Relaxed structures: ScPO4

A uniaxial stress strained ScPO4 along [100]. Positive strain is tensile. The atoms and the rest of the lattice relaxed, so that the only stress is the imposed one.

ScPO4 (I41/amd), +0.8% uniaxial strain along [100], relaxed in r2SCAN (VASP):
{"group": "Imma", "cell": {"a": 6.59, "b": 6.645, "c": 5.79}, "sites": [["O", "8h", 0, 0.0709, 0.7929], ["O", "8i", 0.1799, 0.25, 0.4569], ["P", "4e", 0, 0.25, 0.6255], ["Sc", "4e", 0, 0.25, 0.1252]]}

ScPO4 (I41/amd), +0.8% uniaxial strain along [100], relaxed in PBEsol (VASP):
{"group": "Imma", "cell": {"a": 6.583, "b": 6.638, "c": 5.774}, "sites": [["O", "8h", 0, 0.07, 0.7953], ["O", "8i", 0.1807, 0.25, 0.4546], ["P", "4e", 0, 0.25, 0.6256], ["Sc", "4e", 0, 0.25, 0.1253]]}

ScPO4 (I41/amd), +1.6% uniaxial strain along [100], relaxed in r2SCAN (VASP):
{"group": "Imma", "cell": {"a": 6.589, "b": 6.697, "c": 5.778}, "sites": [["O", "8h", 0, 0.0718, 0.7931], ["O", "8i", 0.1798, 0.25, 0.4564], ["P", "4e", 0, 0.25, 0.6259], ["Sc", "4e", 0, 0.25, 0.1253]]}

ScPO4 (I41/amd), +1.6% uniaxial strain along [100], relaxed in PBEsol (VASP):
{"group": "Imma", "cell": {"a": 6.582, "b": 6.69, "c": 5.762}, "sites": [["O", "8h", 0, 0.0709, 0.7955], ["O", "8i", 0.1806, 0.25, 0.4542], ["P", "4e", 0, 0.25, 0.6261], ["Sc", "4e", 0, 0.25, 0.1254]]}

ScPO4 (I41/amd), +2.4% uniaxial strain along [100], relaxed in r2SCAN (VASP):
{"group": "Imma", "cell": {"a": 6.589, "b": 6.75, "c": 5.766}, "sites": [["O", "8h", 0, 0.0727, 0.7933], ["O", "8i", 0.1796, 0.25, 0.456], ["P", "4e", 0, 0.25, 0.6263], ["Sc", "4e", 0, 0.25, 0.1253]]}

ScPO4 (I41/amd), +2.4% uniaxial strain along [100], relaxed in PBEsol (VASP):
{"group": "Imma", "cell": {"a": 6.581, "b": 6.743, "c": 5.751}, "sites": [["O", "8h", 0, 0.0718, 0.7957], ["O", "8i", 0.1804, 0.25, 0.4538], ["P", "4e", 0, 0.25, 0.6265], ["Sc", "4e", 0, 0.25, 0.1255]]}

ScPO4 (I41/amd), +2.4% uniaxial strain along [100], other dimensions held, relaxed in r2SCAN (VASP):
{"group": "Imma", "cell": {"a": 6.592, "b": 6.75, "c": 5.802}, "sites": [["O", "8h", 0, 0.0728, 0.7929], ["O", "8i", 0.1795, 0.25, 0.4564], ["P", "4e", 0, 0.25, 0.6262], ["Sc", "4e", 0, 0.25, 0.1253]]}

ScPO4 (I41/amd), +2.4% uniaxial strain along [100], other dimensions held, relaxed in PBEsol (VASP):
{"group": "Imma", "cell": {"a": 6.585, "b": 6.743, "c": 5.787}, "sites": [["O", "8h", 0, 0.0719, 0.7953], ["O", "8i", 0.1803, 0.25, 0.4541], ["P", "4e", 0, 0.25, 0.6264], ["Sc", "4e", 0, 0.25, 0.1254]]}
